Relaxed structures: Ir2Pt

In Ir2Pt, one Pt atom in 9 was replaced by Ni, Pd or Ag. All runs used one cell of 27 atoms, in which the atoms and the lattice relaxed.

Ir2Pt (P-3m1), relaxed in r2SCAN:
{"group": "P-3m1", "cell": {"a": 2.744, "c": 6.702}, "sites": [["Ir", "2d", "1/3", "2/3", 0.3403], ["Pt", "1a", 0, 0, 0]]}

Ir2Pt (P-3m1), relaxed in HSE06:
{"group": "P-3m1", "cell": {"a": 2.733, "c": 6.663}, "sites": [["Ir", "2d", "1/3", "2/3", 0.3413], ["Pt", "1a", 0, 0, 0]]}

Ni substituting for Pt in Ir2Pt (P-3m1), 1 in 9, relaxed in r2SCAN:
{"group": "R-3m", "cell": {"a": 8.203, "c": 20.031}, "sites": [["Ir", "18h", 0.1097, 0.2193, 0.8875], ["Ir", "18h", 0.1103, 0.5551, 0.22], ["Ir", "18h", 0.1106, 0.2213, 0.2205], ["Ni", "3a", 0, 0, 0], ["Pt", "6c", 0, 0, 0.3335], ["Pt", "18f", 0, 0.328, 0]]}

Ni substituting for Pt in Ir2Pt (P-3m1), 1 in 9, relaxed in PBEsol:
{"group": "R-3m", "cell": {"a": 8.168, "c": 19.95}, "sites": [["Ir", "18h", 0.1099, 0.2198, 0.8875], ["Ir", "18h", 0.1103, 0.5551, 0.2202], ["Ir", "18h", 0.1107, 0.2215, 0.2206], ["Ni", "3a", 0, 0, 0], ["Pt", "6c", 0, 0, 0.3335], ["Pt", "18f", 0, 0.3283, 0]]}

Ni substituting for Pt in Ir2Pt (P-3m1), 1 in 9, relaxed in HSE06:
{"group": "R-3m", "cell": {"a": 8.172, "c": 19.914}, "sites": [["Ir", "18h", 0.1088, 0.2177, 0.8875], ["Ir", "18h", 0.1099, 0.5549, 0.2195], ["Ir", "18h", 0.1104, 0.2209, 0.2203], ["Ni", "3a", 0, 0, 0], ["Pt", "6c", 0, 0, 0.3336], ["Pt", "18f", 0, 0.3281, 0]]}

Pd substituting for Pt in Ir2Pt (P-3m1), 1 in 9, relaxed in r2SCAN:
{"group": "R-3m", "cell": {"a": 8.228, "c": 20.097}, "sites": [["Ir", "18h", 0.1104, 0.5552, 0.22], ["Ir", "18h", 0.111, 0.222, 0.2202], ["Ir", "18h", 0.111, 0.2221, 0.8865], ["Pd", "3a", 0, 0, 0], ["Pt", "6c", 0, 0, 0.3335], ["Pt", "18f", 0, 0.3323, 0]]}

Pd substituting for Pt in Ir2Pt (P-3m1), 1 in 9, relaxed in PBEsol:
{"group": "R-3m", "cell": {"a": 8.192, "c": 20.012}, "sites": [["Ir", "18h", 0.1105, 0.5552, 0.2202], ["Ir", "18h", 0.111, 0.222, 0.2203], ["Ir", "18h", 0.111, 0.2221, 0.8867], ["Pd", "3a", 0, 0, 0], ["Pt", "6c", 0, 0, 0.3335], ["Pt", "18f", 0, 0.3324, 0]]}

Pd substituting for Pt in Ir2Pt (P-3m1), 1 in 9, relaxed in HSE06:
{"group": "R-3m", "cell": {"a": 8.195, "c": 19.985}, "sites": [["Ir", "18h", 0.1104, 0.5552, 0.2196], ["Ir", "18h", 0.1109, 0.2219, 0.2198], ["Ir", "18h", 0.111, 0.222, 0.8862], ["Pd", "3a", 0, 0, 0], ["Pt", "6c", 0, 0, 0.3335], ["Pt", "18f", 0, 0.3323, 0]]}

Ag substituting for Pt in Ir2Pt (P-3m1), 1 in 9, relaxed in r2SCAN:
{"group": "R-3m", "cell": {"a": 8.236, "c": 20.141}, "sites": [["Ag", "3a", 0, 0, 0], ["Ir", "18h", 0.1095, 0.5548, 0.2199], ["Ir", "18h", 0.1107, 0.5554, 0.5524], ["Ir", "18h", 0.1111, 0.2221, 0.2205], ["Pt", "6c", 0, 0, 0.3337], ["Pt", "18f", 0, 0.3323, 0]]}

Ag substituting for Pt in Ir2Pt (P-3m1), 1 in 9, relaxed in PBEsol:
{"group": "R-3m", "cell": {"a": 8.2, "c": 20.051}, "sites": [["Ag", "3a", 0, 0, 0], ["Ir", "18h", 0.1098, 0.5549, 0.2201], ["Ir", "18h", 0.1106, 0.5553, 0.5526], ["Ir", "18h", 0.1111, 0.2221, 0.2207], ["Pt", "6c", 0, 0, 0.3337], ["Pt", "18f", 0, 0.3325, 0]]}

Ag substituting for Pt in Ir2Pt (P-3m1), 1 in 9, relaxed in HSE06:
{"group": "R-3m", "cell": {"a": 8.203, "c": 20.036}, "sites": [["Ag", "3a", 0, 0, 0], ["Ir", "18h", 0.1091, 0.5546, 0.2195], ["Ir", "18h", 0.1107, 0.5554, 0.5522], ["Ir", "18h", 0.111, 0.2221, 0.2202], ["Pt", "6c", 0, 0, 0.3337], ["Pt", "18f", 0, 0.3321, 0]]}
